Relaxed structures: AlNbO4

The amount of Hf in AlNbO4 was varied, by putting it in place of one Al atom in cells of 48 and 24 atoms. In each cell the atoms and the lattice relaxed.

Hf substituting for Al in AlNbO4 (C2/m), 12.5% Hf, relaxed in r2SCAN:
48
Lattice="2.0059 3.787 -6.2473 2.0059 -3.787 -6.2473 -12.2289 0 0.0215" pbc="T T T"
Nb 2.05 0 -10.895
Hf -6.476 0 -10.559
O -4.338 0 -10.632
O -8.414 0 -10.155
O 0.053 0 -10.241
O -4.06 -1.888 -8.494
O -0.18 -1.896 -8.485
O -4.06 1.888 -8.494
O -0.18 1.896 -8.485
O -6.276 0 -8.385
O 2.003 0 -8.443
Al -5.895 -1.907 -8.179
Al 0.174 0 -8.247
Al -5.895 1.907 -8.179
O -7.858 -1.883 -8.097
O -1.773 0 -8.094
O -7.858 1.883 -8.097
Nb -2.278 -1.895 -7.859
Nb -8.442 0 -7.852
Nb -2.278 1.895 -7.859
O -5.742 -1.914 -6.367
O 0.29 0 -6.417
O -5.742 1.914 -6.367
O -2.425 -1.902 -6.061
O -2.425 1.902 -6.061
O -8.527 0 -6.042
Nb -5.858 -1.873 -4.565
Nb 0.146 0 -4.626
Nb -5.858 1.873 -4.565
O -0.354 -1.884 -4.371
O -6.386 0 -4.377
O -0.354 1.884 -4.371
Al -2.29 -1.871 -4.211
Al -8.376 0 -4.22
Al -2.29 1.871 -4.211
O -4.106 -1.874 -3.958
O -7.999 -1.829 -3.972
O -10.25 0 -3.995
O -1.949 0 -4.007
O -7.999 1.829 -3.972
O -4.106 1.874 -3.958
O 0.016 0 -2.337
O -8.274 0 -2.235
Al -1.821 0 -2.02
Nb -10.407 0 -1.821
O -3.777 0 -1.842
O -1.681 0 -0.182
O -10.698 0 0.001

Hf substituting for Al in AlNbO4 (C2/m), 12.5% Hf, relaxed in PBEsol:
48
Lattice="2.0046 3.7885 -6.2326 2.0046 -3.7885 -6.2326 -12.2314 0 0.0181" pbc="T T T"
Nb 2.047 0 -10.854
O -4.343 0 -10.597
Hf -6.477 0 -10.541
O 0.049 0 -10.222
O -8.415 0 -10.131
O -4.06 -1.888 -8.48
O -0.182 -1.897 -8.463
O -4.06 1.888 -8.48
O -0.182 1.897 -8.463
O -6.285 0 -8.362
O 2.006 0 -8.437
Al -5.9 -1.907 -8.16
Al 0.173 0 -8.228
Al -5.9 1.907 -8.16
O -7.864 -1.885 -8.085
O -1.778 0 -8.081
O -7.864 1.885 -8.085
Nb -2.274 -1.896 -7.854
Nb -8.438 0 -7.85
Nb -2.274 1.896 -7.854
O 0.289 0 -6.397
O -5.75 -1.918 -6.344
O -5.75 1.918 -6.344
O -2.426 -1.901 -6.056
O -2.426 1.901 -6.056
O -8.531 0 -6.041
Nb 0.141 0 -4.606
Nb -5.87 -1.874 -4.542
Nb -5.87 1.874 -4.542
O -0.35 -1.884 -4.357
O -6.391 0 -4.364
O -0.35 1.884 -4.357
Al -2.292 -1.873 -4.207
Al -8.379 0 -4.217
Al -2.292 1.873 -4.207
O -8 -1.833 -3.967
O -10.257 0 -3.991
O -1.947 0 -4.002
O -8 1.833 -3.967
O -4.113 -1.873 -3.945
O -4.113 1.873 -3.945
O 0.021 0 -2.333
O -8.278 0 -2.233
Al -1.821 0 -2.012
Nb -10.403 0 -1.827
O -3.778 0 -1.842
O -1.682 0 -0.172
O -10.702 0 -0.006

Hf substituting for Al in AlNbO4 (C2/m), 12.5% Hf, relaxed in r2SCAN+rVV10:
48
Lattice="2.0038 3.7798 -6.2365 2.0038 -3.7798 -6.2365 -12.203 0 0.0257" pbc="T T T"
Nb 2.048 0 -10.874
O -4.324 0 -10.608
Hf -6.46 0 -10.539
O 0.051 0 -10.225
O -8.392 0 -10.128
O -4.05 -1.884 -8.481
O -0.172 -1.892 -8.466
O -4.05 1.884 -8.481
O -0.172 1.892 -8.466
O -6.257 0 -8.365
O 2 0 -8.434
Al -5.879 -1.903 -8.163
Al 0.177 0 -8.234
Al -5.879 1.903 -8.163
O -7.838 -1.879 -8.081
O -1.768 0 -8.083
O -7.838 1.879 -8.081
Nb -2.269 -1.892 -7.844
Nb -8.421 0 -7.836
Nb -2.269 1.892 -7.844
O -5.725 -1.911 -6.354
O 0.292 0 -6.408
O -5.725 1.911 -6.354
O -2.419 -1.898 -6.046
O -8.508 0 -6.027
O -2.419 1.898 -6.046
Nb -5.844 -1.869 -4.553
Nb 0.146 0 -4.618
Nb -5.844 1.869 -4.553
O -0.35 -1.88 -4.358
O -6.371 0 -4.363
O -0.35 1.88 -4.358
Al -2.284 -1.868 -4.201
Al -8.358 0 -4.209
Al -2.284 1.868 -4.201
O -7.983 -1.825 -3.964
O -10.225 0 -3.984
O -1.947 0 -4.001
O -7.983 1.825 -3.964
O -4.095 -1.87 -3.944
O -4.095 1.87 -3.944
O 0.016 0 -2.337
O -8.252 0 -2.226
Al -1.815 0 -2.015
Nb -10.383 0 -1.815
O -3.768 0 -1.84
O -1.673 0 -0.182
O -10.688 0 0.004

Hf substituting for Al in AlNbO4 (C2/m), 25% Hf, spin-polarized, relaxed in r2SCAN:
24
Lattice="-6.1412 1.8864 0.0099 2.0284 3.8191 -6.3188 1.9998 -3.8181 -6.3274" pbc="T T T"
Nb 2.096 -0.029 -11.061
Hf -0.356 1.906 -10.676
O 0.091 -0.087 -10.34
O -2.265 1.898 -10.227
O 2.01 -0.009 -8.504
O -0.17 1.894 -8.505
Al 0.184 -0.033 -8.271
O -1.768 -0.01 -8.183
O -1.757 3.807 -8.2
Nb -2.341 1.903 -7.97
O 0.314 -0.038 -6.455
O 0.38 3.816 -6.512
O -2.55 -1.937 -6.33
O -2.397 1.92 -6.151
Nb 0.247 0.007 -4.655
O -0.23 -1.861 -4.4
O -0.315 1.849 -4.424
Al -2.244 1.883 -4.284
O -1.936 0.054 -4.019
O -4.096 1.921 -4.038
O 0.042 -0.001 -2.353
O -2.183 1.894 -2.259
Al -1.814 0.003 -2.005
Nb -4.3 1.897 -1.816

Hf substituting for Al in AlNbO4 (C2/m), 25% Hf, spin-polarized, relaxed in PBEsol (doubtful):
24
Lattice="-6.1224 1.9023 0.0153 2.0195 3.8244 -6.305 2.0075 -3.8236 -6.3084" pbc="T T T"
Nb 2.099 -0.022 -10.975
Hf -0.336 1.92 -10.67
O 0.098 -0.073 -10.312
O -2.257 1.889 -10.229
O 2.025 -0.003 -8.515
O -0.164 1.91 -8.478
Al 0.197 -0.019 -8.253
O -1.75 0.007 -8.166
O -1.746 3.808 -8.187
Nb -2.302 1.911 -7.942
O 0.358 3.836 -6.453
O 0.323 -0.029 -6.437
O -2.501 -1.936 -6.313
O -2.383 1.927 -6.122
Nb 0.191 0.013 -4.642
O -0.203 -1.899 -4.366
O -0.278 1.893 -4.388
Al -2.26 1.898 -4.269
O -1.915 0.064 -4.029
O -4.113 1.927 -4.015
O 0.031 -0.002 -2.34
O -2.171 1.903 -2.265
Al -1.81 0.007 -1.972
Nb -4.277 1.907 -1.84

Hf substituting for Al in AlNbO4 (C2/m), 25% Hf, spin-polarized, relaxed in r2SCAN+rVV10:
24
Lattice="-6.1256 1.8811 0.0119 2.0265 3.8124 -6.3063 1.9956 -3.8113 -6.3155" pbc="T T T"
Nb 2.094 -0.029 -11.036
Hf -0.35 1.902 -10.656
O 0.088 -0.088 -10.319
O -2.254 1.895 -10.202
O 2.006 -0.011 -8.496
O -0.164 1.89 -8.484
Al 0.186 -0.034 -8.257
O -1.762 -0.01 -8.168
O -1.749 3.8 -8.185
Nb -2.332 1.899 -7.954
O 0.386 3.809 -6.498
O 0.315 -0.042 -6.445
O -2.549 -1.935 -6.316
O -2.389 1.917 -6.135
Nb 0.245 0.006 -4.645
O -0.224 -1.86 -4.382
O -0.31 1.846 -4.408
Al -2.238 1.88 -4.274
O -1.932 0.053 -4.015
O -4.083 1.917 -4.026
O 0.04 -0.001 -2.352
O -2.173 1.889 -2.252
Al -1.808 0.001 -1.999
Nb -4.287 1.893 -1.814
